Relaxed structures: CaYIr

Films of CaYIr with (110) faces were cut to different thicknesses. Each has the bulk's composition, and bare surfaces. The in-plane lattice was held at the bulk's, and all atoms relaxed.

CaYIr (F-43m), relaxed in PBEsol:
{"group": "F-43m", "cell": {"a": 6.723}, "sites": [["Ca", "4a", 0, 0, 0], ["Ir", "4c", 0.25, 0.25, 0.25], ["Y", "4b", 0, 0, 0.5]]}

The (110) surface of CaYIr (F-43m), 7.1 Å film, relaxed in r2SCAN:
9
Lattice="6.7853 0 0 0 4.7979 0 0 0 17.7544" pbc="T T F"
Ca 3.251 2.399 6.274
Ir 5.152 0 6.599
Y 6.509 2.399 6.833
Ca 0.322 0 8.877
Y 3.697 0 8.877
Ir 1.779 2.399 8.877
Y 6.509 2.399 10.921
Ir 5.152 0 11.155
Ca 3.251 2.399 11.48

The (110) surface of CaYIr (F-43m), 7.1 Å film, relaxed in PBEsol:
9
Lattice="6.723 0 0 0 4.7538 0 0 0 17.7544" pbc="T T F"
Ca 3.225 2.377 6.297
Ir 5.105 0 6.621
Y 6.456 2.377 6.846
Ca 0.303 0 8.877
Y 3.648 0 8.877
Ir 1.772 2.377 8.877
Y 6.456 2.377 10.908
Ir 5.105 0 11.134
Ca 3.225 2.377 11.457

The (110) surface of CaYIr (F-43m), 11.9 Å film, relaxed in r2SCAN:
15
Lattice="6.7853 0 0 0 4.7979 0 0 0 22.5088" pbc="T T F"
Ca 3.249 2.399 6.186
Ir 5.088 0 6.602
Y 6.514 2.399 6.794
Y 3.558 0 8.789
Ir 1.747 2.399 8.754
Ca 0.172 0 8.944
Ir 5.164 0 11.254
Ca 3.38 2.399 11.254
Y 6.777 2.399 11.254
Ca 0.172 0 13.565
Y 3.558 0 13.72
Ir 1.747 2.399 13.755
Y 6.514 2.399 15.715
Ir 5.088 0 15.906
Ca 3.249 2.399 16.323

The (110) surface of CaYIr (F-43m), 11.9 Å film, relaxed in PBEsol:
15
Lattice="6.723 0 0 0 4.7538 0 0 0 22.5088" pbc="T T F"
Ca 3.229 2.377 6.242
Ir 5.043 0 6.651
Y 6.469 2.377 6.805
Y 3.508 0 8.822
Ir 1.73 2.377 8.78
Ca 0.151 0 8.956
Ir 5.114 0 11.254
Y 0.006 2.377 11.254
Ca 3.361 2.377 11.254
Ca 0.151 0 13.553
Y 3.508 0 13.687
Ir 1.73 2.377 13.729
Y 6.469 2.377 15.704
Ir 5.043 0 15.857
Ca 3.229 2.377 16.267

The (110) surface of CaYIr (F-43m), 16.6 Å film, relaxed in r2SCAN:
21
Lattice="6.7853 0 0 0 4.7979 0 0 0 27.2632" pbc="T T F"
Ca 3.198 2.399 6.154
Ir 5.05 0 6.575
Y 6.453 2.399 6.808
Ir 1.723 2.399 8.729
Y 3.523 0 8.759
Ca 0.143 0 8.935
Ca 3.412 2.399 11.19
Ir 5.158 0 11.256
Y 0.022 2.399 11.255
Ca 0.117 0 13.632
Y 3.505 0 13.632
Ir 1.777 2.399 13.632
Ir 5.158 0 16.007
Y 0.022 2.399 16.008
Ca 3.412 2.399 16.074
Ca 0.143 0 18.328
Y 3.523 0 18.504
Ir 1.723 2.399 18.534
Y 6.453 2.399 20.456
Ir 5.05 0 20.688
Ca 3.198 2.399 21.109

The (110) surface of CaYIr (F-43m), 16.6 Å film, relaxed in PBEsol:
21
Lattice="6.723 0 0 0 4.7538 0 0 0 27.2632" pbc="T T F"
Ca 3.192 2.377 6.237
Ir 5.011 0 6.65
Y 6.425 2.377 6.83
Y 3.476 0 8.818
Ir 1.708 2.377 8.777
Ca 0.122 0 8.967
Ca 3.383 2.377 11.219
Ir 5.103 0 11.278
Y 0.026 2.377 11.27
Ca 0.095 0 13.632
Y 3.451 0 13.632
Ir 1.75 2.377 13.632
Ir 5.103 0 15.985
Y 0.026 2.377 15.994
Ca 3.383 2.377 16.045
Ca 0.122 0 18.296
Y 3.476 0 18.445
Ir 1.708 2.377 18.486
Y 6.425 2.377 20.433
Ir 5.011 0 20.613
Ca 3.192 2.377 21.027

The (110) surface of CaYIr (F-43m), 21.4 Å film, relaxed in r2SCAN:
27
Lattice="6.7853 0 0 0 4.7979 0 0 0 32.0176" pbc="T T F"
Ca 3.202 2.399 6.118
Ir 5.054 0 6.544
Y 6.459 2.399 6.776
Y 3.531 0 8.724
Ir 1.715 2.399 8.701
Ca 0.15 0 8.909
Ir 5.124 0 11.224
Ca 3.368 2.399 11.166
Y 6.763 2.399 11.221
Ca 0.059 0 13.605
Y 3.45 0 13.609
Ir 1.744 2.399 13.607
Ir 5.147 0 16.009
Y 0.067 2.399 16.009
Ca 3.457 2.399 16.009
Ca 0.059 0 18.412
Y 3.45 0 18.408
Ir 1.744 2.399 18.41
Ir 5.124 0 20.794
Y 6.763 2.399 20.797
Ca 3.368 2.399 20.852
Ca 0.15 0 23.108
Y 3.531 0 23.293
Ir 1.715 2.399 23.317
Y 6.459 2.399 25.242
Ir 5.054 0 25.473
Ca 3.202 2.399 25.9

The (110) surface of CaYIr (F-43m), 21.4 Å film, relaxed in PBEsol:
27
Lattice="6.723 0 0 0 4.7538 0 0 0 32.0176" pbc="T T F"
Ca 3.186 2.377 6.224
Ir 5.011 0 6.64
Y 6.421 2.377 6.828
Y 3.484 0 8.807
Ir 1.701 2.377 8.773
Ca 0.129 0 8.966
Ca 3.346 2.377 11.217
Ir 5.075 0 11.271
Y 6.711 2.377 11.261
Ca 0.053 0 13.627
Y 3.412 0 13.633
Ir 1.724 2.377 13.629
Ir 5.096 0 16.009
Y 0.061 2.377 16.009
Ca 3.42 2.377 16.009
Ca 0.053 0 18.39
Y 3.412 0 18.385
Ir 1.724 2.377 18.389
Ir 5.075 0 20.747
Ca 3.346 2.377 20.8
Y 6.711 2.377 20.757
Ca 0.129 0 23.052
Y 3.484 0 23.21
Ir 1.701 2.377 23.244
Y 6.421 2.377 25.19
Ir 5.011 0 25.377
Ca 3.186 2.377 25.794
